ZrSiS4 (R-3m)

ZrSiS4 was derived from ZrTiO4 (R-3m; itself made from ZrO2 by substitution) by replacing O by S, then replacing Ti by Si.

Method
The geometry is from r2SCAN (VASP, 450 eV cutoff) under symmetry constraints. Values from PBEsol (GPAW) and the machine-learned potential PET-OMat-S follow a separate relaxation.

Computing times, on virtual CPUs of a shared server
Method | k-points | One run
r2SCAN (VASP) | 10×10×10 | not given
r2SCAN (GPAW) | 10×10×10 | 4.2 min on 8 CPUs
PBEsol (GPAW) | 10×10×10 | 2.3 min on 4 CPUs
r2SCAN+rVV10 (VASP) | 10×10×10 | not given
PET-OMat-S | n/a | under 1 s on 1 CPU
One run is the wall time to compute the 6-atom cell from scratch, at fixed geometry with those k-points, plus any analysis of its bands, orbitals and charges, which differs between methods.

A machine-learned potential finds that this structure, once disturbed, distorts and gains at least 404 meV per atom. The density of states is a broadened average over interpolated bands, and can be 20% or more from the value at the Fermi level itself. The formation energy's elemental references include the S8 molecule.

Structure
The crystal is trigonal (R-3m). Its primitive cell in POSCAR format:
ZrSiS4
1.0
-4.587 0 0
2.2935 -3.9725 0
2.2935 1.3242 5.8515
S Si Zr
4 1 1
Direct
0.2538 0.6269 0.8806
0.6918 0.8459 0.5377
0.3082 0.1541 0.4623
0.7462 0.3731 0.1194
0 0.5 0.5
0 0 0

Stability
At 0 K, PET-OMat-S finds it unstable against strain.

Properties
Method | Formation energy (eV/atom) | Volume per atom (Å³) | Density of states at E_F (states/eV per atom)
r2SCAN | −0.598 | 17.77 | 0.46
PBEsol | −0.656 | 17.20 | 0.44
PET-OMat-S | −0.496 | 18.10 | n/a

It has no band gap in r2SCAN, and the states at the Fermi level are mainly S p and Zr d.